Relaxed structures: CdO

In CdO, one O atom in 16 was replaced by C or Br. All runs used one cell of 32 atoms, in which the atoms and the lattice relaxed.

C substituting for O in CdO (Fm-3m), 1 in 16, relaxed in r2SCAN (VASP):
{"group": "Im-3m", "cell": {"a": 9.467}, "sites": [["C", "2a", 0, 0, 0], ["Cd", "8c", 0.25, 0.25, 0.25], ["Cd", "12d", 0, 0.25, 0.5], ["Cd", "12e", 0, 0, 0.2502], ["O", "6b", 0, 0, 0.5], ["O", "24h", 0, 0.2523, 0.2523]]}

C substituting for O in CdO (Fm-3m), 1 in 16, relaxed in PBEsol (VASP):
{"group": "Im-3m", "cell": {"a": 9.428}, "sites": [["C", "2a", 0, 0, 0], ["Cd", "8c", 0.25, 0.25, 0.25], ["Cd", "12d", 0, 0.25, 0.5], ["Cd", "12e", 0, 0, 0.2496], ["O", "6b", 0, 0, 0.5], ["O", "24h", 0, 0.2523, 0.2523]]}

Br substituting for O in CdO (Fm-3m), 1 in 16, relaxed in r2SCAN (VASP):
{"group": "Im-3m", "cell": {"a": 9.617}, "sites": [["Br", "2a", 0, 0, 0], ["Cd", "8c", 0.25, 0.25, 0.25], ["Cd", "12d", 0, 0.25, 0.5], ["Cd", "12e", 0, 0, 0.2739], ["O", "6b", 0, 0, 0.5], ["O", "24h", 0, 0.2509, 0.2509]]}

Br substituting for O in CdO (Fm-3m), 1 in 16, relaxed in PBEsol (VASP):
{"group": "Im-3m", "cell": {"a": 9.575}, "sites": [["Br", "2a", 0, 0, 0], ["Cd", "8c", 0.25, 0.25, 0.25], ["Cd", "12d", 0, 0.25, 0.5], ["Cd", "12e", 0, 0, 0.2736], ["O", "6b", 0, 0, 0.5], ["O", "24h", 0, 0.2508, 0.2508]]}
